In5Ga3P4Sb4 (Pm)

This crystal was derived from In2PSb (R3m; itself made from InP by substitution) by replacing 37.5% of the In by Ga in an ordered pattern.

How was it computed?
Structure relaxed by PBEsol in the program VASP. Relaxed separately: the machine-learned potential MACE-MPA-0.

Computing times, on virtual CPUs of a shared server
Method | k-points | One run
PBEsol (VASP) | 7×4×2 | 2.8 min on 6 CPUs
LAK (VASP) | 7×4×2 | 8.8 min on 4 CPUs
MACE-MPA-0 | n/a | under 1 s on 1 CPU
One run is the wall time to compute the 16-atom cell from scratch, at fixed geometry with those k-points, plus any analysis of its bands, orbitals and charges, which differs between methods.

The formation energy's elemental references include orthorhombic P.

Where are the atoms?
The crystal is monoclinic (Pm). Its primitive cell in POSCAR format:
In5Ga3P4Sb4
1.0
-3.6931 2.1322 0
-3.707 -6.4206 0.014
1.2224 2.1172 13.9841
P In Ga Sb
4 5 3 4
Direct
0 0.0469 0.1823
0.5 0.5721 0.1832
0 0.3155 0.9399
0.5 0.8148 0.9464
0 0.0005 0.9993
0.5 0.5006 0.0004
0.5 0.2438 0.2334
0.5 0.9994 0.5038
0.5 0.7535 0.7668
0 0.7424 0.2304
0 0.5006 0.4983
0 0.2615 0.7702
0 0.7964 0.4224
0.5 0.3207 0.4331
0.5 0.0808 0.7027
0 0.5505 0.6873

What does the calculation predict?
Property | PBEsol | MACE-MPA-0
Formation energy (eV/atom) | −0.113 | −0.162
Volume per atom (Å³) | 27.64 | 28.82
Bulk modulus (GPa) | n/a | 53

It has no band gap in PBEsol.

What is known of its stability?
At 0 K, MACE-MPA-0 finds no imaginary vibration in a supercell of 32 atoms. Its PBEsol energy of mixing from In2PSb and Ga2PSb in the R3m structure is +8 meV/atom.